Relaxed structures: RuO2

Films of RuO2 with (001) faces were cut to different thicknesses. Each has the bulk's composition, and bare surfaces. The in-plane lattice was held at the bulk's, and all atoms relaxed.

The (001) surface of RuO2 (P42/mnm), 4.6 Å film, relaxed in PBEsol (Quantum ESPRESSO):
9
Lattice="4.4686 0 0 0 4.4686 0 0 0 16.0882" pbc="T T F"
O 3.537 0.932 6.57
Ru 2.234 2.234 6.603
O 0.932 3.537 6.57
Ru 0 0 8.044
O 1.366 1.366 8.044
O 3.102 3.102 8.044
O 3.537 0.932 9.518
Ru 2.234 2.234 9.485
O 0.932 3.537 9.518

The (001) surface of RuO2 (P42/mnm), 6.2 Å film, relaxed in PBEsol (Quantum ESPRESSO):
12
Lattice="4.4686 0 0 0 4.4686 0 0 0 17.6322" pbc="T T F"
O 3.519 0.949 6.552
O 0.949 3.519 6.552
Ru 2.234 2.234 6.674
Ru 0 0 7.888
O 1.366 1.366 8.106
O 3.103 3.103 8.106
O 3.6 0.868 9.526
O 0.868 3.6 9.526
Ru 2.234 2.234 9.744
Ru 0 0 10.959
O 1.285 1.285 11.08
O 3.184 3.184 11.08

The (001) surface of RuO2 (P42/mnm), 7.7 Å film, relaxed in PBEsol (Quantum ESPRESSO):
15
Lattice="4.4686 0 0 0 4.4686 0 0 0 19.1763" pbc="T T F"
O 3.526 0.942 6.58
Ru 2.234 2.234 6.633
O 0.942 3.526 6.58
Ru 0 0 7.948
O 1.361 1.361 8.075
O 3.107 3.107 8.075
O 3.61 0.859 9.588
Ru 2.234 2.234 9.588
O 0.859 3.61 9.588
O 1.361 1.361 11.102
O 3.107 3.107 11.102
Ru 0 0 11.228
Ru 2.234 2.234 12.543
O 3.526 0.942 12.596
O 0.942 3.526 12.596
